Relaxed structures: YZr4N4

In YZr4N4, one N atom in 16 was replaced by C, O or P. All runs used one cell of 36 atoms, in which the atoms and the lattice relaxed.

YZr4N4 (I4/m), relaxed in PBEsol:
{"group": "I4/m", "cell": {"a": 7.362, "c": 4.543}, "sites": [["N", "8h", 0.1024, 0.6921, 0], ["Y", "2a", 0, 0, 0], ["Zr", "8h", 0.1112, 0.6844, 0.5]]}

YZr4N4 (I4/m), relaxed in HSE06:
{"group": "I4/m", "cell": {"a": 7.392, "c": 4.552}, "sites": [["N", "8h", 0.1017, 0.6924, 0], ["Y", "2a", 0, 0, 0], ["Zr", "8h", 0.1114, 0.6837, 0.5]]}

C substituting for N in YZr4N4 (I4/m), 1 in 16, relaxed in r2SCAN:
36
Lattice="-0.0024 -7.4377 4.5813 7.4426 0.0024 -4.5813 0.0024 7.4377 4.5813" pbc="T T T"
Zr 6.618 -2.345 -2.292
Zr 5.091 0.83 -2.28
Y 7.436 -7.428 0
Zr 6.067 -4.544 0
N 6.679 -2.298 0
Zr 4.543 -1.372 0
N 2.284 -0.757 0
C 5.149 0.768 0
Zr 2.882 1.367 0
Zr 6.079 2.892 0
N 6.694 5.165 0
N 2.958 -6.009 2.283
N 6.013 -4.465 2.284
Y 3.719 -3.721 2.3
N 1.43 -2.963 2.29
Zr 6.618 -2.345 2.292
N 4.478 -1.434 2.296
Zr 2.349 -0.829 2.29
Zr 5.091 0.83 2.28
N 2.96 1.429 2.298
Zr 0.828 2.352 2.291
N 6.015 2.972 2.297
Y 3.721 3.717 2.281
N 1.432 4.475 2.291
N 4.48 6.003 2.285
N 0.739 -5.14 4.581
Zr 1.373 -2.896 4.581
Zr 4.554 -1.37 4.581
N 2.306 -0.761 4.581
Y 0.018 -0.009 4.581
N 5.148 0.754 4.581
Zr 2.895 1.371 4.581
N 0.766 2.292 4.581
Zr 1.375 4.552 4.581
Zr 2.349 -0.829 6.872
Zr 0.828 2.352 6.872

C substituting for N in YZr4N4 (I4/m), 1 in 16, relaxed in PBEsol:
36
Lattice="-0.0023 -7.3741 4.5504 7.3786 0.0023 -4.5504 0.0023 7.3741 4.5504" pbc="T T T"
Zr 6.558 -2.327 -2.276
Zr 5.047 0.824 -2.269
Y 7.372 -7.365 0
Zr 6.016 -4.506 0
N 6.62 -2.275 0
Zr 4.504 -1.365 0
N 2.265 -0.754 0
C 5.105 0.762 0
Zr 2.854 1.355 0
Zr 6.028 2.872 0
N 6.632 5.121 0
N 2.93 -5.957 2.27
N 5.96 -4.433 2.27
Y 3.687 -3.69 2.285
N 1.418 -2.933 2.275
Zr 6.558 -2.327 2.276
N 4.444 -1.421 2.28
Zr 2.332 -0.823 2.274
Zr 5.047 0.824 2.269
N 2.932 1.417 2.28
Zr 0.822 2.333 2.276
N 5.962 2.941 2.28
Y 3.689 3.684 2.266
N 1.42 4.441 2.276
N 4.446 5.953 2.271
N 0.739 -5.096 4.55
Zr 1.36 -2.869 4.55
Zr 4.516 -1.356 4.55
N 2.284 -0.759 4.55
Y 0.018 -0.008 4.55
N 5.104 0.751 4.55
Zr 2.868 1.357 4.55
N 0.762 2.272 4.55
Zr 1.362 4.514 4.55
Zr 2.332 -0.823 6.826
Zr 0.822 2.333 6.824

C substituting for N in YZr4N4 (I4/m), 1 in 16, relaxed in HSE06:
36
Lattice="-0.0025 -7.405 4.5605 7.4087 0.0025 -4.5605 0.0025 7.405 4.5605" pbc="T T T"
Zr 6.585 -2.342 -2.282
Zr 5.062 0.828 -2.27
Y 7.401 -7.395 0
Zr 6.047 -4.526 0
N 6.65 -2.285 0
Zr 4.525 -1.361 0
N 2.272 -0.753 0
C 5.128 0.764 0
Zr 2.866 1.355 0
Zr 6.058 2.878 0
N 6.664 5.146 0
N 2.945 -5.98 2.273
N 5.982 -4.446 2.273
Y 3.702 -3.705 2.29
N 1.426 -2.95 2.279
Zr 6.585 -2.342 2.282
N 4.456 -1.43 2.286
Zr 2.345 -0.829 2.28
Zr 5.062 0.828 2.27
N 2.948 1.425 2.287
Zr 0.828 2.35 2.28
N 5.985 2.959 2.287
Y 3.704 3.7 2.27
N 1.429 4.455 2.281
N 4.458 5.975 2.275
N 0.736 -5.121 4.561
Zr 1.36 -2.88 4.561
Zr 4.536 -1.358 4.561
N 2.292 -0.757 4.561
Y 0.015 -0.008 4.561
N 5.127 0.751 4.561
Zr 2.879 1.357 4.561
N 0.762 2.279 4.561
Zr 1.361 4.535 4.561
Zr 2.345 -0.829 6.841
Zr 0.828 2.35 6.841

O substituting for N in YZr4N4 (I4/m), 1 in 16, relaxed in r2SCAN:
36
Lattice="-0.0063 -7.4247 4.5704 7.424 0.0063 -4.5704 0.0063 7.4247 4.5704" pbc="T T T"
Zr 5.086 0.819 -2.353
Zr 6.593 -2.333 -2.278
Zr 6.054 -4.515 0
N 6.676 -2.267 0
Zr 4.519 -1.439 0
N 2.288 -0.758 0
Y 7.418 0.009 0
O 5.138 0.754 0
Zr 2.86 1.384 0
Zr 6.081 2.962 0
N 6.674 5.139 0
N 2.954 -5.996 2.296
N 5.993 -4.483 2.301
Y 3.714 -3.709 2.287
N 1.422 -2.95 2.289
Zr 6.593 -2.333 2.278
N 4.469 -1.41 2.282
Zr 2.342 -0.816 2.278
N 2.961 1.429 2.274
Zr 0.824 2.341 2.288
N 5.999 2.941 2.27
Y 3.72 3.716 2.283
N 1.428 4.475 2.281
N 4.475 6.015 2.288
Zr 5.086 0.819 2.353
N 0.771 -5.146 4.57
Zr 1.365 -2.882 4.57
Zr 4.524 -1.376 4.57
N 2.271 -0.755 4.57
N 5.138 0.773 4.57
Zr 2.887 1.377 4.57
N 0.752 2.287 4.57
Zr 1.389 4.53 4.57
Y 0.009 7.412 4.57
Zr 2.342 -0.816 6.863
Zr 0.824 2.341 6.853

O substituting for N in YZr4N4 (I4/m), 1 in 16, relaxed in PBEsol:
36
Lattice="-0.0067 -7.3588 4.5408 7.3599 0.0067 -4.5408 0.0067 7.3588 4.5408" pbc="T T T"
Zr 6.537 -2.314 -2.265
Zr 5.04 0.814 -2.331
Zr 6.004 -4.479 0
N 6.611 -2.25 0
Zr 4.483 -1.408 0
N 2.267 -0.758 0
Y 7.354 0.009 0
O 5.095 0.758 0
Zr 2.839 1.368 0
Zr 6.028 2.925 0
N 6.611 5.094 0
N 2.922 -5.942 2.278
N 5.94 -4.443 2.281
Y 3.681 -3.676 2.272
N 1.41 -2.92 2.273
Zr 6.537 -2.314 2.265
N 4.434 -1.402 2.269
Zr 2.323 -0.81 2.265
Zr 5.04 0.814 2.331
N 2.929 1.417 2.263
Zr 0.818 2.322 2.272
N 5.947 2.916 2.259
Y 3.688 3.683 2.269
N 1.417 4.439 2.268
N 4.44 5.957 2.272
N 0.766 -5.101 4.541
Zr 1.352 -2.857 4.541
Zr 4.486 -1.36 4.541
N 2.252 -0.752 4.541
N 5.093 0.77 4.541
Zr 2.861 1.362 4.541
N 0.754 2.267 4.541
Zr 1.372 4.493 4.541
Y 0.01 7.347 4.541
Zr 2.323 -0.81 6.817
Zr 0.818 2.322 6.81

O substituting for N in YZr4N4 (I4/m), 1 in 16, relaxed in HSE06:
36
Lattice="-0.0084 -7.3908 4.5491 7.3909 0.0084 -4.5491 0.0084 7.3908 4.5491" pbc="T T T"
Zr 6.558 -2.326 -2.267
Zr 5.055 0.816 -2.345
Zr 6.034 -4.493 0
N 6.648 -2.253 0
Zr 4.504 -1.421 0
N 2.274 -0.757 0
Y 7.387 0.01 0
O 5.118 0.755 0
Zr 2.844 1.37 0
Zr 6.064 2.953 0
N 6.647 5.121 0
N 2.941 -5.965 2.285
N 5.962 -4.464 2.291
Y 3.697 -3.691 2.276
N 1.418 -2.934 2.279
Zr 6.558 -2.326 2.267
N 4.447 -1.406 2.272
Zr 2.34 -0.813 2.265
Zr 5.055 0.816 2.345
N 2.949 1.426 2.264
Zr 0.824 2.336 2.277
N 5.97 2.926 2.258
Y 3.705 3.7 2.273
N 1.426 4.457 2.27
N 4.455 5.985 2.277
N 0.765 -5.125 4.549
Zr 1.35 -2.869 4.549
Zr 4.507 -1.361 4.549
N 2.257 -0.754 4.549
N 5.116 0.775 4.549
Zr 2.87 1.365 4.549
N 0.748 2.276 4.549
Zr 1.376 4.512 4.549
Y 0.01 7.377 4.549
Zr 2.34 -0.813 6.833
Zr 0.824 2.336 6.821

P substituting for N in YZr4N4 (I4/m), 1 in 16, relaxed in r2SCAN:
36
Lattice="-0.0284 -7.4747 4.6219 7.514 0.0284 -4.6219 0.0284 7.4747 4.6219" pbc="T T T"
Zr 5.104 0.853 -2.444
Zr 6.673 -2.318 -2.3
Zr 6.108 -4.525 0
N 6.747 -2.3 0
Zr 4.53 -1.507 0
N 2.277 -0.778 0
P 5.22 0.826 0
Zr 2.793 1.369 0
Zr 6.244 3.07 0
N 6.806 5.251 0
N 2.934 -6.032 2.29
N 6.073 -4.436 2.295
N 1.437 -2.976 2.321
Zr 6.673 -2.318 2.3
N 4.509 -1.447 2.338
Zr 2.376 -0.844 2.304
N 2.962 1.443 2.332
Zr 0.849 2.376 2.314
N 6.101 3.039 2.327
Y 3.775 3.735 2.258
N 1.465 4.498 2.301
N 4.537 6.028 2.284
Y 3.746 -3.74 2.364
Zr 5.104 0.853 2.444
N 0.696 -5.151 4.622
Zr 1.36 -2.925 4.622
Zr 4.598 -1.369 4.622
N 2.356 -0.773 4.622
Y 0.117 -0.042 4.622
Y 7.505 0.028 4.622
N 5.202 0.786 4.622
Zr 2.914 1.398 4.622
N 0.807 2.321 4.622
Zr 1.433 4.585 4.622
Zr 2.376 -0.844 6.94
Zr 0.849 2.376 6.93

P substituting for N in YZr4N4 (I4/m), 1 in 16, relaxed in PBEsol:
36
Lattice="-0.0265 -7.4101 4.5897 7.4485 0.0265 -4.5897 0.0265 7.4101 4.5897" pbc="T T T"
Zr 5.061 0.849 -2.428
Zr 6.613 -2.301 -2.283
Zr 6.057 -4.489 0
N 6.683 -2.278 0
Zr 4.493 -1.5 0
N 2.261 -0.778 0
P 5.176 0.815 0
Zr 2.763 1.358 0
Zr 6.191 3.042 0
N 6.741 5.208 0
Y 3.739 3.7 2.24
N 2.908 -5.981 2.278
N 6.014 -4.407 2.28
Y 3.713 -3.71 2.35
N 1.425 -2.946 2.303
Zr 6.613 -2.301 2.283
N 4.476 -1.434 2.318
Zr 2.36 -0.837 2.288
N 2.934 1.429 2.312
Zr 0.838 2.357 2.299
N 6.041 3.003 2.309
N 1.452 4.464 2.287
N 4.502 5.976 2.272
Zr 5.061 0.849 2.428
N 0.696 -5.106 4.59
Zr 1.347 -2.895 4.59
Zr 4.561 -1.354 4.59
N 2.334 -0.771 4.59
Y 0.119 -0.041 4.59
Y 7.44 0.027 4.59
N 5.156 0.783 4.59
Zr 2.887 1.382 4.59
N 0.803 2.299 4.59
Zr 1.415 4.545 4.59
Zr 2.36 -0.837 6.891
Zr 0.838 2.357 6.88

P substituting for N in YZr4N4 (I4/m), 1 in 16, relaxed in HSE06:
36
Lattice="-0.0291 -7.4407 4.6005 7.4798 0.0291 -4.6005 0.0291 7.4407 4.6005" pbc="T T T"
Zr 5.071 0.851 -2.432
Zr 6.64 -2.313 -2.289
Zr 6.086 -4.51 0
N 6.716 -2.288 0
Zr 4.515 -1.495 0
N 2.266 -0.773 0
P 5.2 0.823 0
Zr 2.782 1.356 0
Zr 6.221 3.052 0
N 6.773 5.23 0
Y 3.758 3.719 2.247
N 2.92 -6 2.279
N 6.043 -4.412 2.282
N 1.433 -2.964 2.31
Zr 6.64 -2.313 2.289
N 4.486 -1.443 2.328
Zr 2.371 -0.844 2.293
N 2.949 1.441 2.322
Zr 0.849 2.373 2.303
N 6.072 3.029 2.318
N 1.462 4.477 2.29
N 4.515 5.997 2.273
Y 3.729 -3.722 2.353
Zr 5.071 0.851 2.432
N 0.692 -5.131 4.6
Zr 1.345 -2.909 4.6
Zr 4.581 -1.355 4.6
N 2.342 -0.766 4.6
Y 0.115 -0.039 4.6
Y 7.471 0.029 4.6
N 5.181 0.783 4.6
Zr 2.898 1.384 4.6
N 0.803 2.309 4.6
Zr 1.418 4.569 4.6
Zr 2.371 -0.844 6.908
Zr 0.849 2.373 6.898
